Relaxed structures: Ag2CuIn4

Hydrostatic pressure was applied to Ag2CuIn4. The atoms and the lattice relaxed at each pressure.

Ag2CuIn4 (C2/m), relaxed in PBEsol (GPAW):
{"group": "C2/m", "cell": {"a": 12.347, "b": 4.318, "c": 5.696, "beta": 109.33}, "sites": [["Ag", "4i", 0.2137, 0, 0.3305], ["Cu", "2a", 0, 0, 0], ["In", "4i", 0.0515, 0.5, 0.2986], ["In", "4i", 0.1634, 0, 0.8001]]}

Ag2CuIn4 (C2/m), at 1 GPa, relaxed in r2SCAN (VASP):
{"group": "C2/m", "cell": {"a": 12.435, "b": 4.341, "c": 5.735, "beta": 109.34}, "sites": [["Ag", "4i", 0.2136, 0, 0.3306], ["Cu", "2a", 0, 0, 0], ["In", "4i", 0.0505, 0.5, 0.2979], ["In", "4i", 0.1631, 0, 0.8009]]}

Ag2CuIn4 (C2/m), at 1 GPa, relaxed in PBEsol (GPAW):
{"group": "C2/m", "cell": {"a": 12.297, "b": 4.297, "c": 5.675, "beta": 109.45}, "sites": [["Ag", "4i", 0.214, 0, 0.3301], ["Cu", "2a", 0, 0, 0], ["In", "4i", 0.0513, 0.5, 0.2989], ["In", "4i", 0.163, 0, 0.7994]]}

Ag2CuIn4 (C2/m), at 2 GPa, relaxed in r2SCAN (VASP):
{"group": "C2/m", "cell": {"a": 12.389, "b": 4.319, "c": 5.713, "beta": 109.47}, "sites": [["Ag", "4i", 0.2138, 0, 0.3301], ["Cu", "2a", 0, 0, 0], ["In", "4i", 0.0504, 0.5, 0.2983], ["In", "4i", 0.1628, 0, 0.8002]]}

Ag2CuIn4 (C2/m), at 2 GPa, relaxed in PBEsol (GPAW):
{"group": "C2/m", "cell": {"a": 12.254, "b": 4.277, "c": 5.657, "beta": 109.57}, "sites": [["Ag", "4i", 0.2142, 0, 0.3296], ["Cu", "2a", 0, 0, 0], ["In", "4i", 0.0511, 0.5, 0.2991], ["In", "4i", 0.1627, 0, 0.7988]]}

Ag2CuIn4 (C2/m), at 3 GPa, relaxed in r2SCAN (VASP):
{"group": "C2/m", "cell": {"a": 12.348, "b": 4.298, "c": 5.693, "beta": 109.61}, "sites": [["Ag", "4i", 0.2141, 0, 0.3294], ["Cu", "2a", 0, 0, 0], ["In", "4i", 0.0504, 0.5, 0.2985], ["In", "4i", 0.1623, 0, 0.7992]]}

Ag2CuIn4 (C2/m), at 3 GPa, relaxed in PBEsol (GPAW):
{"group": "C2/m", "cell": {"a": 12.214, "b": 4.259, "c": 5.639, "beta": 109.67}, "sites": [["Ag", "4i", 0.2145, 0, 0.3292], ["Cu", "2a", 0, 0, 0], ["In", "4i", 0.051, 0.5, 0.2993], ["In", "4i", 0.1624, 0, 0.7982]]}
